Relaxed structures: Zn7S5Se2

One point defect at a time was put into Zn7S5Se2: S vacancy (site 1 of 3); S vacancy (site 3 of 3); Se vacancy. The perfect cell has 28 atoms. Its lattice was held, and the atoms relaxed.

Zn7S5Se2 (Imm2), relaxed in HSE06:
{"group": "Imm2", "cell": {"a": 3.892, "b": 27.245, "c": 5.499}, "sites": [["S", "2b", 0, 0.5, 0.2501], ["S", "4d", 0, 0.0696, 0.2501], ["S", "4d", 0, 0.2145, 0.2506], ["Se", "4d", 0, 0.3572, 0.2489], ["Zn", "2a", 0, 0, 0.9938], ["Zn", "4d", 0, 0.142, 0.0173], ["Zn", "4d", 0, 0.2831, 0.9926], ["Zn", "4d", 0, 0.4311, 0.9934]]}

Zn7S5Se2 (Imm2), relaxed in PBEsol:
{"group": "Imm2", "cell": {"a": 3.844, "b": 26.912, "c": 5.43}, "sites": [["S", "2a", 0, 0, 0.7496], ["S", "4d", 0, 0.2856, 0.7493], ["S", "4d", 0, 0.4305, 0.7498], ["Se", "4d", 0, 0.1428, 0.7514], ["Zn", "2b", 0, 0.5, 0.0065], ["Zn", "4d", 0, 0.0688, 0.0069], ["Zn", "4d", 0, 0.217, 0.0078], ["Zn", "4d", 0, 0.3581, 0.9818]]}

Zn7S5Se2 (Imm2), relaxed in r2SCAN:
{"group": "Imm2", "cell": {"a": 3.865, "b": 27.075, "c": 5.464}, "sites": [["S", "2a", 0, 0, 0.7498], ["S", "4d", 0, 0.2855, 0.7494], ["S", "4d", 0, 0.4305, 0.7499], ["Se", "4d", 0, 0.1428, 0.7512], ["Zn", "2b", 0, 0.5, 0.0062], ["Zn", "4d", 0, 0.0688, 0.0067], ["Zn", "4d", 0, 0.2169, 0.0075], ["Zn", "4d", 0, 0.358, 0.9822]]}

Zn7S5Se2 (Imm2), relaxed in r2SCAN+D3(BJ)-ATM:
{"group": "Imm2", "cell": {"a": 3.852, "b": 26.975, "c": 5.443}, "sites": [["S", "2b", 0, 0.5, 0.7497], ["S", "4d", 0, 0.0695, 0.7499], ["S", "4d", 0, 0.2144, 0.7494], ["Se", "4d", 0, 0.3572, 0.7513], ["Zn", "2a", 0, 0, 0.0064], ["Zn", "4d", 0, 0.142, 0.9821], ["Zn", "4d", 0, 0.283, 0.0076], ["Zn", "4d", 0, 0.4312, 0.0067]]}

A neutral S vacancy (site 1 of 3) in Zn7S5Se2 (Imm2), 28-atom cell, relaxed in HSE06:
27
Lattice="-3.8925 0 5.4992 -3.8925 0 -5.4992 1.9462 -13.6226 2.7496" pbc="T T T"
S -3.921 -2.09 -4.148
Zn -1.948 -9.77 -2.671
S -1.96 -11.764 -1.389
Se -1.95 -3.882 -1.367
S -5.866 -0.042 -1.389
S -1.929 -7.78 -1.337
Zn -3.957 -7.713 -0.105
Zn -3.914 -11.761 -0.041
Zn -0.017 -11.65 -0.023
Zn -3.972 -3.86 0.031
Zn -0.025 -0.112 -0.021
Zn -0.064 -7.278 0.186
Zn -0.09 -4.354 0.287
Se -3.898 -9.722 1.344
S -3.829 -5.838 1.316
S -3.912 -1.901 1.347
S -0.02 -13.595 1.355
Se -0.008 -9.554 1.361
Zn -1.678 -5.89 2.441
Zn -1.971 -13.601 2.707
Zn -1.968 -1.955 2.726
Zn -5.867 -1.86 2.674
Zn -1.962 -9.662 2.866
Zn -5.451 -5.908 2.923
S -1.968 -11.679 4.11
S -2 -7.638 4.09
Se -2.031 -4.017 4.094

A neutral S vacancy (site 1 of 3) in Zn7S5Se2 (Imm2), 28-atom cell, relaxed in PBEsol:
27
Lattice="-3.844 0 5.4298 -3.844 0 -5.4298 1.922 -13.4558 2.7149" pbc="T T T"
S -3.874 -2.089 -4.096
Zn -1.923 -9.655 -2.63
S -1.937 -11.63 -1.37
S -5.796 -0.048 -1.37
S -1.904 -7.689 -1.313
Se -1.924 -3.829 -1.339
Zn -3.916 -7.611 -0.109
Zn -3.868 -11.622 -0.039
Zn -0.017 -11.499 -0.02
Zn -3.936 -3.811 0.03
Zn -0.026 -0.126 -0.015
Zn -0.064 -7.152 0.184
Zn -0.1 -4.349 0.312
S -0.02 -13.423 1.341
Se -3.849 -9.601 1.324
Se -0.007 -9.415 1.339
S -3.765 -5.763 1.297
S -3.865 -1.875 1.33
Zn -1.601 -5.812 2.357
Zn -5.795 -1.833 2.641
Zn -1.949 -13.431 2.674
Zn -1.947 -1.94 2.696
Zn -1.938 -9.533 2.838
Zn -5.375 -5.835 2.884
S -1.983 -7.521 4.028
Se -2.022 -3.988 4.039
S -1.945 -11.53 4.057

A neutral S vacancy (site 1 of 3) in Zn7S5Se2 (Imm2), 28-atom cell, relaxed in r2SCAN:
27
Lattice="-3.8655 0 5.4644 -3.8655 0 -5.4644 1.9327 -13.5373 2.7322" pbc="T T T"
S -3.895 -2.093 -4.123
Zn -1.934 -9.711 -2.65
S -1.948 -11.696 -1.38
Se -1.938 -3.857 -1.357
S -5.827 -0.045 -1.381
S -1.914 -7.733 -1.325
Zn -3.936 -7.664 -0.109
Zn -3.888 -11.69 -0.041
Zn -0.017 -11.57 -0.022
Zn -3.952 -3.834 0.03
Zn -0.026 -0.122 -0.018
Zn -0.071 -7.197 0.2
Zn -0.1 -4.369 0.302
S -0.02 -13.506 1.347
Se -3.871 -9.661 1.334
S -3.796 -5.8 1.304
S -3.886 -1.887 1.337
Se -0.007 -9.48 1.35
Zn -1.633 -5.85 2.395
Zn -1.959 -13.514 2.69
Zn -1.956 -1.946 2.71
Zn -5.828 -1.846 2.657
Zn -1.948 -9.595 2.852
Zn -5.394 -5.872 2.911
S -1.955 -11.602 4.082
S -1.991 -7.579 4.058
Se -2.024 -4 4.065

A neutral S vacancy (site 1 of 3) in Zn7S5Se2 (Imm2), 28-atom cell, relaxed in r2SCAN+D3(BJ)-ATM:
27
Lattice="-3.8517 0 5.4431 -3.8517 0 -5.4431 1.9258 -13.4876 2.7215" pbc="T T T"
S -3.882 -2.092 -4.107
Zn -1.926 -9.677 -2.636
S -1.941 -11.657 -1.374
S -5.807 -0.047 -1.375
S -1.906 -7.705 -1.318
Se -1.929 -3.843 -1.35
Zn -3.924 -7.635 -0.11
Zn -3.875 -11.649 -0.04
Zn -0.017 -11.523 -0.02
Zn -3.94 -3.819 0.029
Zn -0.026 -0.126 -0.016
Zn -0.067 -7.163 0.202
Zn -0.097 -4.358 0.308
S -0.02 -13.454 1.342
Se -3.857 -9.626 1.327
Se -0.007 -9.439 1.345
S -3.778 -5.779 1.299
S -3.873 -1.879 1.332
Zn -1.609 -5.828 2.373
Zn -5.807 -1.838 2.648
Zn -1.952 -13.462 2.68
Zn -1.951 -1.943 2.701
Zn -1.943 -9.557 2.843
Zn -5.385 -5.851 2.89
S -1.988 -7.545 4.041
Se -2.021 -3.991 4.049
S -1.949 -11.558 4.067

A neutral S vacancy (site 3 of 3) in Zn7S5Se2 (Imm2), 28-atom cell, relaxed in HSE06:
27
Lattice="-3.8925 0 5.4992 -3.8925 0 -5.4992 1.9462 -13.6226 2.7496" pbc="T T T"
S -3.922 -1.864 -4.12
Zn -1.932 -9.789 -2.687
S -1.976 -11.758 -1.371
S -1.948 -7.812 -1.398
Se -1.946 -3.894 -1.408
S -1.942 0 -1.437
Zn -3.896 -7.828 -0.043
Zn -0.141 0 0.042
Zn -3.91 -3.88 0.063
Zn 0.015 -3.834 0.063
Zn -3.689 0 0.095
Zn -3.905 -12.286 0.181
Se -3.893 -9.944 1.315
Se 0 -9.729 1.342
S -3.893 -5.881 1.343
S -0.002 -5.811 1.351
S -3.869 -1.891 1.378
Zn -5.839 -5.924 2.686
Zn -1.949 -5.795 2.706
Zn -5.844 -1.905 2.651
Zn -1.964 -9.743 2.812
Zn -1.959 -1.337 2.931
S -1.923 -11.732 4.128
S -1.947 -7.742 4.093
Se -1.947 -3.679 4.065
Zn -3.898 -11.718 5.401
Zn -3.893 -7.698 5.435

A neutral S vacancy (site 3 of 3) in Zn7S5Se2 (Imm2), 28-atom cell, relaxed in PBEsol:
27
Lattice="-3.844 0 5.4298 -3.844 0 -5.4298 1.922 -13.4558 2.7149" pbc="T T T"
S -3.906 -1.757 -4.098
Zn -1.931 -9.714 -2.611
S -1.984 -11.699 -1.383
S -1.939 -7.732 -1.374
Se -1.928 -3.841 -1.391
S -1.871 0 -1.421
Zn -7.502 0 -0.238
Zn -3.859 -7.736 -0.031
Zn -3.858 -3.84 0.072
Zn -0.009 -3.742 0.104
Zn -3.916 -12.118 0.188
Zn -3.5 0 0.165
Se -3.856 -9.834 1.316
Se -0.006 -9.615 1.324
S -3.857 -5.814 1.338
S -0.017 -5.723 1.341
S -3.835 -1.88 1.383
Zn -5.827 -1.862 2.611
Zn -5.784 -5.86 2.664
Zn -1.937 -5.72 2.684
Zn -1.936 -9.616 2.787
Zn -1.994 -1.338 2.903
Se -1.934 -3.622 4.031
S -1.913 -11.576 4.098
S -1.935 -7.642 4.053
Zn -3.905 -11.594 5.325
Zn -3.862 -7.596 5.378

A neutral S vacancy (site 3 of 3) in Zn7S5Se2 (Imm2), 28-atom cell, relaxed in r2SCAN:
27
Lattice="-3.8655 0 5.4644 -3.8655 0 -5.4644 1.9327 -13.5373 2.7322" pbc="T T T"
S -3.903 -1.84 -4.097
Zn -1.921 -9.736 -2.662
S -1.971 -11.698 -1.365
S -1.937 -7.767 -1.389
Se -1.934 -3.87 -1.4
S -1.922 0 -1.433
Zn -3.871 -7.785 -0.04
Zn -0.09 0 -0.004
Zn -3.883 -3.858 0.066
Zn 0.012 -3.802 0.07
Zn -3.638 0 0.104
Zn -3.888 -12.232 0.189
Se -3.868 -9.893 1.308
Se -0.001 -9.667 1.332
S -3.868 -5.847 1.335
S -0.004 -5.771 1.343
S -3.841 -1.881 1.373
Zn -5.812 -1.892 2.63
Zn -5.802 -5.891 2.67
Zn -1.938 -5.753 2.692
Zn -1.95 -9.679 2.798
Zn -1.955 -1.305 2.921
Se -1.935 -3.644 4.04
S -1.908 -11.656 4.106
S -1.935 -7.69 4.067
Zn -3.879 -11.646 5.362
Zn -3.869 -7.647 5.402

A neutral S vacancy (site 3 of 3) in Zn7S5Se2 (Imm2), 28-atom cell, relaxed in r2SCAN+D3(BJ)-ATM:
27
Lattice="-3.8517 0 5.4431 -3.8517 0 -5.4431 1.9258 -13.4876 2.7215" pbc="T T T"
S -3.912 -1.768 -4.107
Zn -1.935 -9.733 -2.622
S -1.986 -11.72 -1.386
S -1.942 -7.749 -1.378
Se -1.932 -3.851 -1.396
S -1.88 0 -1.427
Zn -7.536 0 -0.22
Zn -3.866 -7.758 -0.031
Zn -3.864 -3.849 0.072
Zn -0.009 -3.754 0.1
Zn -3.921 -12.153 0.201
Zn -3.514 0 0.157
Se -3.863 -9.856 1.321
Se -0.006 -9.637 1.326
S -3.863 -5.829 1.34
S -0.016 -5.739 1.343
S -3.841 -1.88 1.381
Zn -5.835 -1.871 2.615
Zn -5.795 -5.873 2.669
Zn -1.94 -5.73 2.691
Zn -1.939 -9.639 2.793
Zn -1.996 -1.334 2.923
Se -1.937 -3.631 4.042
S -1.915 -11.607 4.102
S -1.937 -7.658 4.061
Zn -3.909 -11.616 5.336
Zn -3.869 -7.615 5.39

A neutral Se vacancy in Zn7S5Se2 (Imm2), 28-atom cell, relaxed in HSE06:
27
Lattice="-3.8925 0 5.4992 -3.8925 0 -5.4992 1.9462 -13.6226 2.7496" pbc="T T T"
S -3.872 -1.926 -4.118
Zn -1.952 -9.61 -2.66
Zn -1.951 -5.269 -2.567
Zn -1.952 -2.502 -2.553
S -1.945 -11.688 -1.412
S -1.946 -7.54 -1.423
S -1.946 -0.235 -1.422
S -5.839 -0.002 -1.398
Zn -3.888 -11.731 -0.057
Zn -3.877 -7.666 -0.069
Zn -3.876 -0.049 -0.061
Zn -3.991 -3.868 0.138
Se 0.001 -9.777 1.331
Se -3.894 -9.693 1.344
S -3.914 -5.789 1.38
S 0.018 -5.813 1.38
S -3.916 -1.949 1.381
Zn -1.95 -5.937 2.653
Zn -1.95 -1.85 2.657
Zn -1.944 -9.774 2.824
S -1.948 -11.768 4.101
S -1.947 -7.78 4.104
Se -1.946 -3.891 4.06
Zn -3.911 -7.713 5.437
Zn -3.911 -0.002 5.443
Zn -3.899 -11.889 5.458
Zn -3.758 -3.868 5.677

A neutral Se vacancy in Zn7S5Se2 (Imm2), 28-atom cell, relaxed in PBEsol:
27
Lattice="-3.844 0 5.4298 -3.844 0 -5.4298 1.922 -13.4558 2.7149" pbc="T T T"
S -3.833 -1.887 -4.034
Zn -1.937 -9.489 -2.605
Zn -1.969 -5.25 -2.534
Zn -1.975 -2.435 -2.511
S -1.931 -11.54 -1.38
S -1.93 -7.437 -1.386
S -1.93 -0.243 -1.384
S -5.778 -0.01 -1.377
Zn -3.603 -3.817 -0.165
Zn -0.017 -11.751 -0.024
Zn -3.857 -11.588 -0.044
Zn -3.854 -7.526 -0.036
Zn -3.853 -0.092 -0.026
Se -0.01 -9.662 1.328
Se -3.86 -9.559 1.332
S -3.888 -5.627 1.325
S -3.894 -2.013 1.327
S 0.007 -5.753 1.392
Zn -1.983 -5.849 2.616
Zn -1.984 -1.844 2.618
Zn -1.937 -9.659 2.808
Se -1.89 -3.844 4.015
S -1.94 -11.64 4.057
S -1.934 -7.679 4.054
Zn -3.858 -7.619 5.379
Zn -3.617 -3.817 5.665
Zn -1.938 -13.453 8.102

A neutral Se vacancy in Zn7S5Se2 (Imm2), 28-atom cell, relaxed in r2SCAN:
27
Lattice="-3.8655 0 5.4644 -3.8655 0 -5.4644 1.9327 -13.5373 2.7322" pbc="T T T"
S -3.841 -1.914 -4.09
Zn -1.939 -9.542 -2.639
Zn -1.94 -5.204 -2.543
Zn -1.94 -2.516 -2.529
S -1.931 -11.612 -1.404
S -1.932 -7.479 -1.416
S -1.933 -0.248 -1.415
S -5.799 -0.001 -1.389
Zn -3.861 -11.657 -0.057
Zn -3.85 -7.614 -0.069
Zn -3.849 -0.052 -0.06
Zn -3.952 -3.843 0.127
Se 0.002 -9.72 1.322
Se -3.867 -9.63 1.335
S 0.022 -5.777 1.373
S -3.891 -5.749 1.372
S -3.894 -1.939 1.373
Zn -1.938 -5.904 2.633
Zn -1.938 -1.836 2.637
Zn -1.93 -9.715 2.809
Se -1.933 -3.867 4.03
S -1.935 -11.698 4.075
S -1.933 -7.732 4.077
Zn -3.873 -11.825 5.425
Zn -3.884 -7.664 5.402
Zn -3.885 -0.002 5.409
Zn -3.732 -3.843 5.64

A neutral Se vacancy in Zn7S5Se2 (Imm2), 28-atom cell, relaxed in r2SCAN+D3(BJ)-ATM:
27
Lattice="-3.8517 0 5.4431 -3.8517 0 -5.4431 1.9258 -13.4876 2.7215" pbc="T T T"
S -3.827 -1.908 -4.067
Zn -1.933 -9.504 -2.622
Zn -1.943 -5.2 -2.522
Zn -1.944 -2.497 -2.505
S -1.926 -11.567 -1.395
S -1.926 -7.446 -1.404
S -1.927 -0.251 -1.402
S -5.781 -0.003 -1.383
Zn -3.851 -11.613 -0.053
Zn -3.844 -7.574 -0.059
Zn -3.844 -3.827 0.039
Zn -3.843 -0.063 -0.05
Se 0 -9.686 1.32
Se -3.857 -9.59 1.331
S 0.023 -5.754 1.375
S -3.886 -5.703 1.358
S -3.89 -1.956 1.36
Zn -1.944 -5.878 2.618
Zn -1.944 -1.833 2.621
Zn -1.927 -9.681 2.803
Se -1.922 -3.852 4.012
S -1.932 -11.659 4.062
S -1.929 -7.702 4.061
Zn -3.861 -11.784 5.41
Zn -3.866 -7.635 5.388
Zn -3.868 -0.002 5.395
Zn -3.716 -3.828 5.613
